Relaxed structures: InBiSe2

One point defect at a time was put into InBiSe2: Se vacancy (site 1 of 2); Bi interstitial. The perfect cell has 28 atoms. Its lattice was held, and the atoms relaxed.

InBiSe2 (R3m), relaxed in r2SCAN (VASP):
{"group": "R3m", "cell": {"a": 4.19, "c": 23.879}, "sites": [["Bi", "3a", 0, 0, 0.9999], ["In", "3a", 0, 0, 0.8214], ["Se", "3a", 0, 0, 0.4117], ["Se", "3a", 0, 0, 0.6002]]}

A neutral Se vacancy (site 1 of 2) in InBiSe2 (R3m), 28-atom cell, relaxed in r2SCAN (VASP):
{"group": "R3", "cell": {"a": 11.087, "c": 23.879}, "sites": [["Bi", "3a", 0, 0, 0.4283], ["Bi", "9b", 0.0434, 0.8232, 0.0966], ["Bi", "9b", 0.1457, 0.4267, 0.4274], ["In", "3a", 0, 0, 0.2547], ["In", "9b", 0.0449, 0.8118, 0.9161], ["In", "9b", 0.1415, 0.4341, 0.2489], ["Se", "3a", 0, 0, 0.8374], ["Se", "9b", 0.0452, 0.8051, 0.5067], ["Se", "9b", 0.0522, 0.8081, 0.6964], ["Se", "9b", 0.1443, 0.427, 0.8414], ["Se", "9b", 0.1451, 0.4258, 0.0302]]}

A neutral Se vacancy (site 1 of 2) in InBiSe2 (R3m), 28-atom cell, relaxed in PBEsol (VASP):
{"group": "R3", "cell": {"a": 10.966, "c": 22.781}, "sites": [["Bi", "3a", 0, 0, 0.4282], ["Bi", "9b", 0.0427, 0.8243, 0.0951], ["Bi", "9b", 0.1447, 0.4262, 0.428], ["In", "3a", 0, 0, 0.2607], ["In", "9b", 0.0448, 0.8122, 0.9232], ["In", "9b", 0.1414, 0.4348, 0.2558], ["Se", "3a", 0, 0, 0.8372], ["Se", "9b", 0.042, 0.8025, 0.506], ["Se", "9b", 0.0509, 0.8076, 0.6891], ["Se", "9b", 0.1433, 0.4243, 0.8421], ["Se", "9b", 0.1443, 0.4246, 0.0226]]}

A neutral Bi interstitial in InBiSe2 (R3m), 28-atom cell, relaxed in r2SCAN (VASP):
29
Lattice="6.2857 -1.2097 -7.9595 -2.0952 6.0485 -7.9595 4.1905 4.8388 7.9595" pbc="T T T"
Bi 3.059 5.513 -11.837
Se 2.304 3.64 -9.653
Se 6.457 3.724 -9.592
Se 4.33 7.281 -9.625
Bi 4.377 2.482 -7.891
Bi 6.413 6.042 -7.918
Bi -1.979 6.081 -7.891
Bi 2.235 6.075 -7.913
Se 6.389 1.234 -6.067
Se 0.202 4.863 -6.132
Se 4.324 4.88 -6.105
Se 6.402 8.502 -6.08
In 2.284 3.649 -4.176
In 4.277 7.331 -4.17
In 6.321 3.475 -4.077
In 0.131 7.115 -4.112
In 8.657 7.256 -4.088
Se 4.307 4.867 -1.613
Se 8.583 4.905 -1.586
Se 2.195 1.263 -1.546
Se 2.188 8.508 -1.527
Bi 2.294 3.734 0.032
Bi 6.418 3.711 0.038
Bi 4.298 7.291 0.082
Se 4.365 2.404 1.709
Se 2.292 6.107 1.774
Se 6.419 6.125 1.751
In 3.188 4.199 4.079
In 6.225 4.485 4.105

A neutral Bi interstitial in InBiSe2 (R3m), 28-atom cell, relaxed in PBEsol (VASP):
29
Lattice="6.2174 -1.1965 -7.5938 -2.0725 5.9827 -7.5938 4.1449 4.7861 7.5938" pbc="T T T"
Bi 3.073 5.488 -11.324
Se 2.237 3.542 -9.295
Se 6.385 3.655 -9.273
Se 4.324 7.224 -9.263
Bi -1.947 6.016 -7.553
Bi 2.202 6.008 -7.579
Bi 4.326 2.461 -7.512
Bi 6.333 5.959 -7.532
Se 6.363 1.246 -5.801
Se 0.196 4.836 -5.829
Se 4.265 4.829 -5.772
Se 6.308 8.398 -5.842
In 6.248 3.549 -3.826
In 2.207 3.57 -3.831
In 0.162 7.047 -3.839
In 4.226 7.165 -3.836
In 8.525 7.212 -3.813
Se 4.243 4.848 -1.688
Se 2.183 1.306 -1.567
Se 8.475 4.891 -1.63
Se 2.183 8.362 -1.542
Bi 6.359 3.694 0.023
Bi 2.285 3.708 0.055
Bi 4.256 7.225 0.101
Se 4.335 2.364 1.665
Se 6.36 6.059 1.741
Se 2.246 6.068 1.789
In 3.134 4.132 3.874
In 6.172 4.283 3.924
